Relaxed structures: Hf3GeO8

In Hf3GeO8, every Ge atom was replaced by Si or Sn. Each began in the structure of Hf3GeO8, and the atoms and the lattice relaxed within its symmetry.

Hf3GeO8 (P-43m), relaxed in SOGGA11 (VASP):
{"group": "P-43m", "cell": {"a": 5.035}, "sites": [["Ge", "1a", 0, 0, 0], ["Hf", "3c", 0, 0.5, 0.5], ["O", "4e", 0.2051, 0.2051, 0.2051], ["O", "4e", 0.2997, 0.2997, 0.7003]]}

Hf3GeO8 (P-43m), relaxed in LDA (GPAW):
{"group": "P-43m", "cell": {"a": 4.98}, "sites": [["Ge", "1a", 0, 0, 0], ["Hf", "3c", 0, 0.5, 0.5], ["O", "4e", 0.2075, 0.2075, 0.2075], ["O", "4e", 0.2982, 0.2982, 0.7018]]}

Hf3SiO8 (P-43m), relaxed in SOGGA11 (VASP):
{"group": "P-43m", "cell": {"a": 4.999}, "sites": [["Hf", "3c", 0, 0.5, 0.5], ["O", "4e", 0.1935, 0.1935, 0.1935], ["O", "4e", 0.3042, 0.3042, 0.6958], ["Si", "1a", 0, 0, 0]]}

Hf3SiO8 (P-43m), relaxed in LDA (GPAW):
{"group": "P-43m", "cell": {"a": 4.943}, "sites": [["Hf", "3c", 0, 0.5, 0.5], ["O", "4e", 0.1962, 0.1962, 0.1962], ["O", "4e", 0.3025, 0.3025, 0.6975], ["Si", "1a", 0, 0, 0]]}

Hf3SnO8 (P-43m), relaxed in SOGGA11 (VASP):
{"group": "P-43m", "cell": {"a": 5.092}, "sites": [["Hf", "3c", 0, 0.5, 0.5], ["O", "4e", 0.2245, 0.2245, 0.2245], ["O", "4e", 0.2871, 0.2871, 0.7129], ["Sn", "1a", 0, 0, 0]]}

Hf3SiO8 (P-43m), held on the lattice of Hf3GeO8, relaxed in r2SCAN (VASP):
{"group": "P-43m", "cell": {"a": 5.018}, "sites": [["Hf", "3c", 0, 0.5, 0.5], ["O", "4e", 0.1932, 0.1932, 0.1932], ["O", "4e", 0.305, 0.305, 0.695], ["Si", "1a", 0, 0, 0]]}

Hf3SiO8 (P-43m), held on the lattice of Hf3GeO8, relaxed in PBEsol (VASP):
{"group": "P-43m", "cell": {"a": 5.007}, "sites": [["Hf", "3c", 0, 0.5, 0.5], ["O", "4e", 0.1949, 0.1949, 0.1949], ["O", "4e", 0.3039, 0.3039, 0.6961], ["Si", "1a", 0, 0, 0]]}

Hf3SiO8 (P-43m), held on the lattice of Hf3GeO8, relaxed in SOGGA11 (VASP):
{"group": "P-43m", "cell": {"a": 5.035}, "sites": [["Hf", "3c", 0, 0.5, 0.5], ["O", "4e", 0.1927, 0.1927, 0.1927], ["O", "4e", 0.3051, 0.3051, 0.6949], ["Si", "1a", 0, 0, 0]]}

Hf3SiO8 (P-43m), held on the lattice of Hf3GeO8, relaxed in LDA (GPAW):
{"group": "P-43m", "cell": {"a": 4.98}, "sites": [["Hf", "3c", 0, 0.5, 0.5], ["O", "4e", 0.1955, 0.1955, 0.1955], ["O", "4e", 0.3034, 0.3034, 0.6966], ["Si", "1a", 0, 0, 0]]}
